Tetragonal Fe5Mg from first principles

Fe5Mg was built from Fe5Al (P4/mmm) by replacing Al by Mg.

Structure relaxed by r2SCAN in the program VASP. Relaxed separately: PBEsol (GPAW), the machine-learned potential MACE-MPA-0 and mBEEF (VASP).

Computing times, on virtual CPUs of a shared Intel Xeon server
Method | k-points | One run
r2SCAN (VASP) | 14×14×5 | not given
PBEsol (GPAW) | 14×14×5 | 2.3 min on 8 CPUs
LAK (VASP) | 14×14×5 | not given
mBEEF (VASP) | 14×14×5 | not given
MACE-MPA-0 | n/a | under 1 s on 1 CPU
PBEsol+DMFT (w2dynamics) | 18×18×6 | not given
One run is the wall time to compute the 6-atom cell from scratch, at fixed geometry with those k-points, plus any analysis of its bands, orbitals and charges, which differs between methods. DMFT's k-points and times are for primitive cells, which can have fewer atoms, and one run covers its bands and all the iterations of its loop.

r2SCAN tends to overstate a metal's moments. mBEEF is a meta-GGA that was fitted to molecules, solids and adsorption together. The density of states is a broadened average over interpolated bands, and can be 20% or more from the value at the Fermi level itself. The spins were started parallel, and another order may lie lower.

Property | r2SCAN | PBEsol | MACE-MPA-0 | mBEEF
Formation energy (eV/atom) | 0.109 | 0.146 | 0.121 | 0.081
Spin moment per atom (μB) | 2.22 | 1.75 | n/a | 2.21
Volume per atom (Å³) | 13.02 | 12.17 | 12.80 | 12.85
Bulk modulus (GPa) | n/a | n/a | 115 | n/a
Density of states at E_F (states/eV per atom) | 0.58 | 1.22 | n/a | 0.67

It has no band gap in r2SCAN, and the states at the Fermi level are mainly Fe d. Dynamical mean-field theory (PBEsol+DMFT in w2dynamics; U = 6.6 eV and J = 0.82 eV on Fe d) describes the paramagnet at 600 K. Such results depend on U and J. The paramagnet is a bad metal, in which d electrons of Fe scatter too strongly to form quasiparticles, so it has no mass enhancement. It has unscreened d moments of up to 2.0 μB.

At 0 K, MACE-MPA-0 finds no imaginary vibration in a supercell of 24 atoms. In r2SCAN it is unstable against its elements.

The crystal is tetragonal, P4/mmm (No. 123), with a = 2.967 Å, c = 8.871 Å. Its sites are Mg 1d (1/2, 1/2, 1/2); Fe 1a (0, 0, 0), 2g (0, 0, 0.298), 2h (1/2, 1/2, 0.158).